Relaxed structures: SrCd

Shear strain was applied to SrCd between [001] and [110]. The strain is the decrease of the right angle between them, in hundredths of a radian. Only the atoms relaxed in the strained cells.

SrCd (Pm-3m), relaxed in RPBE (SIESTA):
{"group": "Pm-3m", "cell": {"a": 4.045}, "sites": [["Cd", "1a", 0, 0, 0], ["Sr", "1b", 0.5, 0.5, 0.5]]}

SrCd (Pm-3m), +1.12% shear strain between [001] and [110], relaxed in PBEsol (our DFT code):
{"group": "C2/m", "cell": {"a": 5.629, "b": 5.629, "c": 3.98, "beta": 90.64}, "sites": [["Cd", "2a", 0, 0, 0], ["Sr", "2d", 0, 0.5, 0.5]]}

SrCd (Pm-3m), +1.12% shear strain between [001] and [110], relaxed in LDA (GPAW):
{"group": "C2/m", "cell": {"a": 5.523, "b": 5.523, "c": 3.905, "beta": 90.64}, "sites": [["Cd", "2a", 0, 0, 0], ["Sr", "2d", 0, 0.5, 0.5]]}

SrCd (Pm-3m), +1.12% shear strain between [001] and [110], relaxed in r2SCAN (our DFT code):
{"group": "C2/m", "cell": {"a": 5.717, "b": 5.717, "c": 4.043, "beta": 90.64}, "sites": [["Cd", "2a", 0, 0, 0], ["Sr", "2d", 0, 0.5, 0.5]]}

SrCd (Pm-3m), +1.12% shear strain between [001] and [110], relaxed in RPBE (SIESTA):
{"group": "C2/m", "cell": {"a": 5.72, "b": 5.72, "c": 4.045, "beta": 90.64}, "sites": [["Cd", "2a", 0, 0, 0], ["Sr", "2d", 0, 0.5, 0.5]]}

SrCd (Pm-3m), +2.25% shear strain between [001] and [110], relaxed in PBEsol (our DFT code):
{"group": "C2/m", "cell": {"a": 5.629, "b": 5.629, "c": 3.98, "beta": 91.29}, "sites": [["Cd", "2a", 0, 0, 0], ["Sr", "2d", 0, 0.5, 0.5]]}

SrCd (Pm-3m), +2.25% shear strain between [001] and [110], relaxed in LDA (GPAW):
{"group": "C2/m", "cell": {"a": 5.523, "b": 5.523, "c": 3.906, "beta": 91.29}, "sites": [["Cd", "2a", 0, 0, 0], ["Sr", "2d", 0, 0.5, 0.5]]}

SrCd (Pm-3m), +2.25% shear strain between [001] and [110], relaxed in r2SCAN (our DFT code):
{"group": "C2/m", "cell": {"a": 5.718, "b": 5.717, "c": 4.043, "beta": 91.29}, "sites": [["Cd", "2a", 0, 0, 0], ["Sr", "2d", 0, 0.5, 0.5]]}

SrCd (Pm-3m), +2.25% shear strain between [001] and [110], relaxed in RPBE (SIESTA):
{"group": "C2/m", "cell": {"a": 5.721, "b": 5.72, "c": 4.045, "beta": 91.29}, "sites": [["Cd", "2a", 0, 0, 0], ["Sr", "2d", 0, 0.5, 0.5]]}

SrCd (Pm-3m), +3.38% shear strain between [001] and [110], relaxed in PBEsol (our DFT code):
{"group": "C2/m", "cell": {"a": 5.629, "b": 5.629, "c": 3.981, "beta": 91.94}, "sites": [["Cd", "2a", 0, 0, 0], ["Sr", "2d", 0, 0.5, 0.5]]}

SrCd (Pm-3m), +3.38% shear strain between [001] and [110], relaxed in LDA (GPAW):
{"group": "C2/m", "cell": {"a": 5.524, "b": 5.523, "c": 3.906, "beta": 91.94}, "sites": [["Cd", "2a", 0, 0, 0], ["Sr", "2d", 0, 0.5, 0.5]]}

SrCd (Pm-3m), +3.38% shear strain between [001] and [110], relaxed in r2SCAN (our DFT code):
{"group": "C2/m", "cell": {"a": 5.718, "b": 5.717, "c": 4.043, "beta": 91.94}, "sites": [["Cd", "2a", 0, 0, 0], ["Sr", "2d", 0, 0.5, 0.5]]}

SrCd (Pm-3m), +3.38% shear strain between [001] and [110], relaxed in RPBE (SIESTA):
{"group": "C2/m", "cell": {"a": 5.721, "b": 5.72, "c": 4.045, "beta": 91.94}, "sites": [["Cd", "2a", 0, 0, 0], ["Sr", "2d", 0, 0.5, 0.5]]}
